Relaxed structures: MoVS3Te

Biaxial strain was applied to MoVS3Te in the (0001) plane. Positive strain is tensile. Indices refer to the conventional cell of the ordered crystal (P3m1). The atoms and the rest of the lattice relaxed, so that the only stress is the imposed one.

MoVS3Te (P3m1), -1.2% biaxial strain in the (0001) plane, spin-polarized, relaxed in PBE+D3(BJ) (GPAW):
{"group": "P3m1", "cell": {"a": 3.201, "c": 12.107}, "sites": [["Mo", "1c", "2/3", "1/3", 0.731], ["S", "1a", 0, 0, 0.6073], ["S", "1c", "2/3", "1/3", 0.1349], ["S", "1c", "2/3", "1/3", 0.3767], ["Te", "1a", 0, 0, 0.8941], ["V", "1a", 0, 0, 0.256]]}

MoVS3Te (P3m1), +1.2% biaxial strain in the (0001) plane, spin-polarized, relaxed in PBE+D3(BJ) (GPAW):
{"group": "P3m1", "cell": {"a": 3.279, "c": 11.995}, "sites": [["Mo", "1c", "2/3", "1/3", 0.7312], ["S", "1a", 0, 0, 0.609], ["S", "1c", "2/3", "1/3", 0.1353], ["S", "1c", "2/3", "1/3", 0.3758], ["Te", "1a", 0, 0, 0.8931], ["V", "1a", 0, 0, 0.2557]]}

MoVS3Te (P3m1), +2.4% biaxial strain in the (0001) plane, spin-polarized, relaxed in PBE+D3(BJ) (GPAW):
{"group": "P3m1", "cell": {"a": 3.318, "c": 11.944}, "sites": [["Mo", "1c", "2/3", "1/3", 0.7314], ["S", "1a", 0, 0, 0.6099], ["S", "1c", "2/3", "1/3", 0.1353], ["S", "1c", "2/3", "1/3", 0.3752], ["Te", "1a", 0, 0, 0.8926], ["V", "1a", 0, 0, 0.2555]]}

MoVS3Te (P3m1), +2.4% biaxial strain in the (0001) plane, other dimensions held, spin-polarized, relaxed in PBE+D3(BJ) (GPAW):
{"group": "P3m1", "cell": {"a": 3.318, "c": 12.048}, "sites": [["Mo", "1c", "2/3", "1/3", 0.7317], ["S", "1a", 0, 0, 0.6111], ["S", "1c", "2/3", "1/3", 0.1358], ["S", "1c", "2/3", "1/3", 0.3742], ["Te", "1a", 0, 0, 0.8918], ["V", "1a", 0, 0, 0.2553]]}
